Relaxed structures: Ga2PSb

Biaxial strain was applied to Ga2PSb in the (0001) plane. Positive strain is tensile. Indices refer to the conventional cell of the ordered crystal (R3m). On the cubic axes of the simpler crystal in which P and Sb aren't told apart, (0001) is of the type {111}. The atoms and the rest of the lattice relaxed, so that the only stress is the imposed one.

Ga2PSb (R3m), -0.5% biaxial strain in the (0001) plane, relaxed in PBE (VASP):
{"group": "R3m", "cell": {"a": 4.125, "c": 20.431}, "sites": [["Ga", "3a", 0, 0, 0.0082], ["Ga", "3a", 0, 0, 0.4929], ["P", "3a", 0, 0, 0.1246], ["Sb", "3a", 0, 0, 0.6243]]}

Ga2PSb (R3m), +0.5% biaxial strain in the (0001) plane, relaxed in PBE (VASP):
{"group": "R3m", "cell": {"a": 4.167, "c": 20.346}, "sites": [["Ga", "3a", 0, 0, 0.0078], ["Ga", "3a", 0, 0, 0.4927], ["P", "3a", 0, 0, 0.1248], ["Sb", "3a", 0, 0, 0.6247]]}

Ga2PSb (R3m), +1% biaxial strain in the (0001) plane, relaxed in PBE (VASP):
{"group": "R3m", "cell": {"a": 4.188, "c": 20.302}, "sites": [["Ga", "3a", 0, 0, 0.5073], ["Ga", "3a", 0, 0, 0.9925], ["P", "3a", 0, 0, 0.8752], ["Sb", "3a", 0, 0, 0.375]]}

Ga2PSb (R3m), +1% biaxial strain in the (0001) plane, other dimensions held, relaxed in PBE (VASP):
{"group": "R3m", "cell": {"a": 4.188, "c": 20.387}, "sites": [["Ga", "3a", 0, 0, 0.5073], ["Ga", "3a", 0, 0, 0.9924], ["P", "3a", 0, 0, 0.8753], ["Sb", "3a", 0, 0, 0.3751]]}
